Relaxed structures: RbLiCrO4

In RbLiCrO4, every Cr atom was replaced by Mo or W. Each began in the structure of RbLiCrO4, and the atoms and the lattice relaxed within its symmetry.

RbLiCrO4 (P31c), relaxed in HSE06 (VASP):
{"group": "P31c", "cell": {"a": 5.422, "c": 9.204}, "sites": [["Cr", "2b", "1/3", "2/3", 0.7967], ["Li", "2b", "1/3", "2/3", 0.1847], ["O", "2b", "1/3", "2/3", 0.974], ["O", "6c", 0.0388, 0.3927, 0.7399], ["Rb", "2a", 0, 0, 0.0022]]}

RbLiCrO4 (P31c), relaxed in PBEsol (VASP):
{"group": "P31c", "cell": {"a": 5.36, "c": 9.164}, "sites": [["Cr", "2b", "1/3", "2/3", 0.7967], ["Li", "2b", "1/3", "2/3", 0.1859], ["O", "2b", "1/3", "2/3", 0.9765], ["O", "6c", 0.0374, 0.3808, 0.7394], ["Rb", "2a", 0, 0, 0.4998]]}

RbLiCrO4 (P31c), relaxed in r2SCAN (VASP):
{"group": "P31c", "cell": {"a": 5.378, "c": 9.188}, "sites": [["Cr", "2b", "1/3", "2/3", 0.7966], ["Li", "2b", "1/3", "2/3", 0.1867], ["O", "2b", "1/3", "2/3", 0.9769], ["O", "6c", 0.0355, 0.3812, 0.7393], ["Rb", "2a", 0, 0, 0.4991]]}

RbLiCrO4 (P31c), relaxed in vdW-DF-cx (SIESTA):
{"group": "P31c", "cell": {"a": 5.395, "c": 9.241}, "sites": [["Cr", "2b", "1/3", "2/3", 0.7966], ["Li", "2b", "1/3", "2/3", 0.1882], ["O", "2b", "1/3", "2/3", 0.9758], ["O", "6c", 0.0413, 0.3769, 0.7399], ["Rb", "2a", 0, 0, 0.4971]]}

RbLiMoO4 (P31c), relaxed in PBEsol (VASP):
{"group": "P31c", "cell": {"a": 5.514, "c": 9.516}, "sites": [["Li", "2b", "1/3", "2/3", 0.1818], ["Mo", "2b", "1/3", "2/3", 0.7946], ["O", "2b", "1/3", "2/3", 0.9806], ["O", "6c", 0.0219, 0.3695, 0.7357], ["Rb", "2a", 0, 0, 0.0131]]}

RbLiMoO4 (P31c), relaxed in r2SCAN (VASP):
{"group": "P31c", "cell": {"a": 5.509, "c": 9.556}, "sites": [["Li", "2b", "1/3", "2/3", 0.1805], ["Mo", "2b", "1/3", "2/3", 0.7951], ["O", "2b", "1/3", "2/3", 0.9805], ["O", "6c", 0.0207, 0.3701, 0.7366], ["Rb", "2a", 0, 0, 0.0114]]}

RbLiMoO4 (P31c), relaxed in vdW-DF-cx (SIESTA):
{"group": "P31c", "cell": {"a": 5.543, "c": 9.555}, "sites": [["Li", "2b", "1/3", "2/3", 0.1857], ["Mo", "2b", "1/3", "2/3", 0.7947], ["O", "2b", "1/3", "2/3", 0.9812], ["O", "6c", 0.0246, 0.3633, 0.7367], ["Rb", "2a", 0, 0, 0.0054]]}

RbLiWO4 (P31c), relaxed in PBEsol (VASP):
{"group": "P31c", "cell": {"a": 5.543, "c": 9.584}, "sites": [["Li", "2b", "1/3", "2/3", 0.1806], ["O", "2b", "1/3", "2/3", 0.981], ["O", "6c", 0.0193, 0.3689, 0.7348], ["Rb", "2a", 0, 0, 0.0168], ["W", "2b", "1/3", "2/3", 0.7943]]}

RbLiWO4 (P31c), relaxed in r2SCAN (VASP):
{"group": "P31c", "cell": {"a": 5.534, "c": 9.605}, "sites": [["Li", "2b", "1/3", "2/3", 0.18], ["O", "2b", "1/3", "2/3", 0.981], ["O", "6c", 0.0185, 0.3693, 0.7357], ["Rb", "2a", 0, 0, 0.0142], ["W", "2b", "1/3", "2/3", 0.7949]]}

RbLiWO4 (P31c), relaxed in vdW-DF-cx (SIESTA):
{"group": "P31c", "cell": {"a": 5.565, "c": 9.596}, "sites": [["Li", "2b", "1/3", "2/3", 0.1844], ["O", "2b", "1/3", "2/3", 0.9813], ["O", "6c", 0.0231, 0.3635, 0.7362], ["Rb", "2a", 0, 0, 0.0086], ["W", "2b", "1/3", "2/3", 0.7945]]}

RbLiMoO4 (P31c), held on the lattice of RbLiCrO4, relaxed in HSE06 (VASP):
{"group": "P31c", "cell": {"a": 5.422, "c": 9.205}, "sites": [["Li", "2b", "1/3", "2/3", 0.1859], ["Mo", "2b", "1/3", "2/3", 0.7941], ["O", "2b", "1/3", "2/3", 0.9837], ["O", "6c", 0.0207, 0.3634, 0.7361], ["Rb", "2a", 0, 0, 0.0052]]}

RbLiMoO4 (P31c), held on the lattice of RbLiCrO4, relaxed in PBEsol (VASP):
{"group": "P31c", "cell": {"a": 5.361, "c": 9.164}, "sites": [["Li", "2b", "1/3", "2/3", 0.1877], ["Mo", "2b", "1/3", "2/3", 0.794], ["O", "2b", "1/3", "2/3", 0.9858], ["O", "6c", 0.019, 0.3527, 0.7358], ["Rb", "2a", 0, 0, 0.0024]]}

RbLiMoO4 (P31c), held on the lattice of RbLiCrO4, relaxed in r2SCAN (VASP):
{"group": "P31c", "cell": {"a": 5.377, "c": 9.188}, "sites": [["Li", "2b", "1/3", "2/3", 0.1871], ["Mo", "2b", "1/3", "2/3", 0.7941], ["O", "2b", "1/3", "2/3", 0.9856], ["O", "6c", 0.0178, 0.3557, 0.7361], ["Rb", "2a", 0, 0, 0.0022]]}

RbLiMoO4 (P31c), held on the lattice of RbLiCrO4, relaxed in vdW-DF-cx (SIESTA):
{"group": "P31c", "cell": {"a": 5.4, "c": 9.226}, "sites": [["Li", "2b", "1/3", "2/3", 0.1909], ["Mo", "2b", "1/3", "2/3", 0.7936], ["O", "2b", "1/3", "2/3", 0.9856], ["O", "6c", 0.0214, 0.3495, 0.7359], ["Rb", "2a", 0, 0, 0.4995]]}
